Relaxed structures: AuAgO8Br2

Hydrostatic pressure was applied to AuAgO8Br2. The atoms and the lattice relaxed at each pressure.

AuAgO8Br2 (R3m), at 1.5 GPa, relaxed in PBE+D3(BJ) (VASP):
{"group": "R3m", "cell": {"a": 6.248, "c": 23.644}, "sites": [["Ag", "3a", 0, 0, 0.1939], ["Au", "3a", 0, 0, 0.6922], ["Br", "3a", 0, 0, 0.015], ["Br", "3a", 0, 0, 0.5109], ["O", "3a", 0, 0, 0.0836], ["O", "3a", 0, 0, 0.58], ["O", "9b", 0.1862, 0.3724, 0.6561], ["O", "9b", 0.1897, 0.3795, 0.1521]]}

AuAgO8Br2 (R3m), at 3 GPa, relaxed in PBE+D3(BJ) (VASP):
{"group": "R3m", "cell": {"a": 5.394, "c": 25.288}, "sites": [["Ag", "3a", 0, 0, 0.7733], ["Au", "3a", 0, 0, 0.2738], ["Br", "3a", 0, 0, 0.4955], ["Br", "3a", 0, 0, 0.9948], ["O", "3a", 0, 0, 0.4307], ["O", "3a", 0, 0, 0.9303], ["O", "9b", 0.1667, 0.3335, 0.5169], ["O", "9b", 0.1669, 0.3337, 0.017]]}
